Relaxed structures: Ge

The amount of Sb in strained Ge was varied, by putting it in place of one Ge atom in cells of 36, 16 and 4 atoms. In each cell the atoms and the lattice normal to the strained plane relaxed.

Ge (P63/mmc), under +1.5% of biaxial strain in the (0001) plane, relaxed in PBEsol (GPAW):
{"group": "P6_3/mmc", "cell": {"a": 4.068, "c": 6.57}, "sites": [["Ge", "4f", "1/3", "2/3", 0.5613]]}

Sb substituting for Ge in Ge (P63/mmc), under +1.5% of biaxial strain in the (0001) plane, 2.78% Sb, relaxed in PBEsol (GPAW):
{"group": "R3m", "cell": {"a": 12.203, "c": 19.836}, "sites": [["Ge", "3a", 0, 0, 0.0758], ["Ge", "3a", 0, 0, 0.2017], ["Ge", "3a", 0, 0, 0.4094], ["Ge", "3a", 0, 0, 0.535], ["Ge", "3a", 0, 0, 0.7343], ["Ge", "9b", 0.2144, 0.4288, 0.5787], ["Ge", "9b", 0.2205, 0.4411, 0.3673], ["Ge", "9b", 0.2217, 0.4434, 0.7033], ["Ge", "9b", 0.2219, 0.111, 0.3684], ["Ge", "9b", 0.2221, 0.1111, 0.2432], ["Ge", "9b", 0.2221, 0.4443, 0.2423], ["Ge", "18c", 0.0008, 0.3339, 0.0764], ["Ge", "18c", 0.0014, 0.3366, 0.8678], ["Sb", "3a", 0, 0, 0.8685]]}

Sb substituting for Ge in Ge (P63/mmc), under +1.5% of biaxial strain in the (0001) plane, 6.25% Sb, relaxed in PBEsol (GPAW):
16
Lattice="-4.0676 -0.0013 -6.6506 4.0676 -0.0013 -6.6506 -4.0676 -7.0454 -0.0013" pbc="T T T"
Ge 0.004 -2.342 -10.391
Ge -2.034 -5.882 -10.257
Ge -4.075 -4.676 -9.582
Ge -2.034 -1.194 -9.599
Ge -3.93 -4.618 -7.109
Ge -0.138 -4.618 -7.109
Ge -2.034 -1.338 -7.127
Ge 2.034 -1.176 -7.071
Sb -6.101 -5.877 -6.258
Ge -2.034 -5.899 -6.199
Ge -4.089 -2.333 -6.215
Ge 0.022 -2.333 -6.215
Ge -2.034 -5.875 -3.707
Ge -0.004 -2.341 -3.741
Ge -4.06 -4.675 -2.931
Ge -2.034 -1.204 -2.905

Sb substituting for Ge in Ge (P63/mmc), under +1.5% of biaxial strain in the (0001) plane, 25% Sb, relaxed in PBEsol (GPAW):
4
Lattice="4.0676 0 0 -2.0338 3.5227 0 0 0 7.3892" pbc="T T T"
Sb 2.034 1.174 0.553
Ge 2.034 1.174 3.382
Ge 0 2.348 4.159
Ge 0 2.348 6.684
